Computed properties of HfVS4 (P21/m)

This crystal was built from HfTiO4 (P21/m; itself made from HfO2 by substitution) by replacing O by S, then replacing Ti by V.

How was it computed?
We optimised the atoms and lattice with plane-wave PBEsol, keeping the symmetry. For comparison we relaxed it with r2SCAN.

Computing times, on virtual CPUs of a shared Intel Xeon (Granite Rapids) server
Method | k-points | One run
PBEsol | 4×7×3 | 2.7 min on 1 CPU
r2SCAN | 4×7×3 | 87 s on 6 CPUs
HSE06 | 2×4×2 | 8.7 min on 2 CPUs
One run is the wall time to compute the 12-atom cell from scratch, at fixed geometry with those k-points, plus any analysis of its bands, orbitals and charges, which differs between methods.

The formation energy's elemental references include the S8 molecule. Bulk HfVS4 was computed with parallel spins. At its relaxed geometry under PBEsol, the lower of two antiparallel starts ends about 40 meV per magnetic atom higher, and no other order was tried.

What does the calculation predict?
Property | PBEsol | r2SCAN
Formation energy (eV/atom) | −1.140 | −1.283
Spin moment per atom (μB) | 0.17 | 0.17
Volume per atom (Å³) | 17.44 | 18.35
Bulk modulus (GPa) | 86 | n/a
Shear modulus (GPa) | 42 | n/a
Highest TO phonon at Γ (cm⁻¹) | 359 | n/a

It has no band gap in PBEsol. The machine-learned potential PET-OMat-S has no result, as it relaxes the crystal to another structure.

What is known of its stability?
At 0 K, PBEsol finds no imaginary vibration at the zone centre.

Where are the atoms?
data_HfVS4
_symmetry_space_group_name_H-M 'P21/m'
_symmetry_Int_Tables_number 11
_cell_length_a 6.75
_cell_length_b 3.553
_cell_length_c 9.069
_cell_angle_alpha 90
_cell_angle_beta 105.8
_cell_angle_gamma 90
loop_
_atom_site_label
_atom_site_fract_x
_atom_site_fract_y
_atom_site_fract_z
S1 0.571 0.25 0.152
S2 0.1874 0.75 0.1109
S3 0.3382 0.25 0.4016
S4 0.0975 0.25 0.6402
V1 0.4593 0.25 0.6786
Hf1 0.9533 0.25 0.1823